Mn2SWO7 (P21)

The starting structure is that of Zn2SeMoO7 (P21), with Zn replaced by Mn, Se replaced by S, and Mo replaced by W.

Method
VASP relaxed the atoms and the lattice in PBE+U, with PBE PAW potentials (O, S, Mn_pv, W_sv), a 520 eV cutoff, Gaussian smearing of 0.05 eV, U = 3.9 eV on Mn d, U = 6.2 eV on W d and 4×3×3 k-points along the computed cell's own vectors. r2SCAN was run once at that geometry, with no U, from the same starting spins. The spins are collinear and spin–orbit coupling is left out, so no moment has an orbital part. An atom's moment is the part within a sphere round it, so the atoms' moments needn't add up to the cell's. In a test, such moments on V to Ni lay typically 0.2 to 0.4 μB from measured ordered moments. In a test, a search of spin orders like the one below ended with antiparallel spins for three in four known antiferromagnets, and with parallel ones for seven in eight ferromagnets.

Computing times, on virtual CPUs of a shared Intel Xeon server
Method | k-points | Work | Runs | Total CPU time
PBE+U (VASP) | 4×3×3 | 1 cell of 22 atoms, relaxed | 8 | 2.6 h
r2SCAN (VASP) | 4×3×3 | 1 cell of 22 atoms, fixed geometry | 1 | 33 min
A total includes any relaxation, mostly from another method's geometry, and further runs for band edges, spin states, other properties or references, whose cells and meshes can differ.

The PBE+U formation energy is against the pure elements, each relaxed by the same method but with no U on Mn or W. It includes the fitted corrections of Wang et al. (2021) that the Materials Project uses: −0.687 eV for each O, −1.668 eV for each Mn and −4.438 eV for each W. In a test on known compounds, such values lay typically 0.05 eV per atom from measured enthalpies, and over 0.18 in one case of ten. It doesn't show whether the crystal is stable against other compounds.

Results
Property | Method and value
Net spin moment of the 22-atom cell | PBE+U gives 0.00 μB, r2SCAN gives 0.00 μB
Formation energy | PBE+U gives −2.012 eV/atom
Volume | PBE+U gives 15.43 Å³ per atom

In PBE+U the state given has antiparallel spins that cancel, and a gap at the computed k-points. Its spins started with sizes of 5 μB on Mn. The crystal was first relaxed from a start with parallel spins, and two other patterns of signs were then tried at that geometry. The lower lay 8 meV per atom of Mn below the first state, so it was relaxed in its turn and is the one given. The first had parallel spins, with a net moment of 20.00 μB for this cell. So small a difference leaves the true order open. The relaxation kept the symmetry of the atoms and their starting spins. Any distortions of under 0.02 Å were then averaged out.

Structure
The crystal is monoclinic (P21). Its 22-atom cell in extended XYZ format, in Å:
22
Lattice="5.5161 0 0.0924 0 8.5941 0 -1.0004 0 7.1439" pbc="T T T"
O 3.408 8.092 2.814
O 1.108 3.795 4.423
O 3.778 5.927 3.85
O 0.738 1.63 3.386
O 3.819 3.944 5.803
O 0.697 8.241 1.433
O 1.584 6.874 3.991
O 2.932 2.577 3.245
O 0.666 5.235 6.986
O 3.85 0.938 0.25
O 1.234 2.364 0.239
O 3.282 6.661 6.997
O 5.011 4.241 1.688
O -0.496 8.538 5.548
S 2.749 6.676 2.947
S 1.767 2.379 4.289
Mn 4.591 3.892 3.685
Mn -0.075 8.189 3.551
Mn 2.226 5.455 5.623
Mn 2.29 1.158 1.613
W 0.404 3.958 0.063
W 4.111 8.255 7.173

Spin moments in μB, in the same order of atoms:
PBE+U: 0.00 0.00 0.01 0.01 0.00 0.00 0.01 0.01 0.00 0.00 0.00 0.00 0.00 0.00 0.00 0.00 4.63 4.63 −4.62 −4.62 −0.03 −0.03
r2SCAN: 0.00 0.00 0.02 0.02 −0.01 −0.01 0.01 0.01 −0.01 −0.01 −0.01 −0.01 0.00 0.00 0.00 0.00 4.55 4.55 −4.54 −4.54 −0.03 −0.03